Relaxed structures: Sc2TaNbGe2

Films of Sc2TaNbGe2 with (001) faces were cut to different thicknesses. Each has the bulk's composition, and bare surfaces. The in-plane lattice was held at the bulk's, and all atoms relaxed.

Sc2TaNbGe2 (P-4m2), relaxed in PBEsol:
{"group": "P-4m2", "cell": {"a": 3.882, "c": 7.354}, "sites": [["Ge", "2g", 0, 0.5, 0.7336], ["Nb", "1b", 0.5, 0.5, 0], ["Sc", "2g", 0, 0.5, 0.3514], ["Ta", "1a", 0, 0, 0]]}

The (001) surface of Sc2TaNbGe2 (P-4m2), 7.4 Å film, relaxed in r2SCAN:
6
Lattice="3.9226 0 0 0 3.9226 0 0 0 18.1788" pbc="T T F"
Sc 1.961 0 6.612
Ge 0 1.961 7.093
Ta 0 0 9.089
Nb 1.961 1.961 9.089
Ge 1.961 0 11.085
Sc 0 1.961 11.567

The (001) surface of Sc2TaNbGe2 (P-4m2), 7.4 Å film, relaxed in PBEsol:
6
Lattice="3.8825 0 0 0 3.8825 0 0 0 18.1788" pbc="T T F"
Sc 1.941 0 6.611
Ge 0 1.941 7.105
Ta 0 0 9.089
Nb 1.941 1.941 9.089
Ge 1.941 0 11.074
Sc 0 1.941 11.568

The (001) surface of Sc2TaNbGe2 (P-4m2), 14.7 Å film, relaxed in r2SCAN:
12
Lattice="3.9226 0 0 0 3.9226 0 0 0 25.5383" pbc="T T F"
Sc 1.961 0 6.602
Ge 0 1.961 7.072
Ta 0 0 9.05
Nb 1.961 1.961 9.054
Ge 1.961 0 11.027
Sc 0 1.961 11.692
Sc 1.961 0 13.846
Ge 0 1.961 14.512
Ta 0 0 16.488
Nb 1.961 1.961 16.484
Ge 1.961 0 18.466
Sc 0 1.961 18.936

The (001) surface of Sc2TaNbGe2 (P-4m2), 14.7 Å film, relaxed in PBEsol:
12
Lattice="3.8825 0 0 0 3.8825 0 0 0 25.5383" pbc="T T F"
Sc 1.941 0 6.63
Ge 0 1.941 7.104
Ta 0 0 9.071
Nb 1.941 1.941 9.074
Ge 1.941 0 11.039
Sc 0 1.941 11.706
Sc 1.941 0 13.832
Ge 0 1.941 14.499
Ta 0 0 16.467
Nb 1.941 1.941 16.464
Ge 1.941 0 18.435
Sc 0 1.941 18.908

The (001) surface of Sc2TaNbGe2 (P-4m2), 22.1 Å film, relaxed in r2SCAN:
18
Lattice="3.9226 0 0 0 3.9226 0 0 0 32.8978" pbc="T T F"
Sc 1.961 0 6.59
Ge 0 1.961 7.056
Ta 0 0 9.036
Nb 1.961 1.961 9.039
Ge 1.961 0 11.016
Sc 0 1.961 11.663
Sc 1.961 0 13.85
Ge 0 1.961 14.487
Ta 0 0 16.449
Nb 1.961 1.961 16.449
Ge 1.961 0 18.41
Sc 0 1.961 19.048
Sc 1.961 0 21.234
Ge 0 1.961 21.882
Ta 0 0 23.862
Nb 1.961 1.961 23.859
Ge 1.961 0 25.842
Sc 0 1.961 26.308

The (001) surface of Sc2TaNbGe2 (P-4m2), 22.1 Å film, relaxed in PBEsol:
18
Lattice="3.8825 0 0 0 3.8825 0 0 0 32.8978" pbc="T T F"
Sc 1.941 0 6.639
Ge 0 1.941 7.107
Ta 0 0 9.075
Nb 1.941 1.941 9.079
Ge 1.941 0 11.047
Sc 0 1.941 11.697
Sc 1.941 0 13.852
Ge 0 1.941 14.494
Ta 0 0 16.449
Nb 1.941 1.941 16.449
Ge 1.941 0 18.404
Sc 0 1.941 19.045
Sc 1.941 0 21.201
Ge 0 1.941 21.851
Ta 0 0 23.823
Nb 1.941 1.941 23.819
Ge 1.941 0 25.791
Sc 0 1.941 26.259
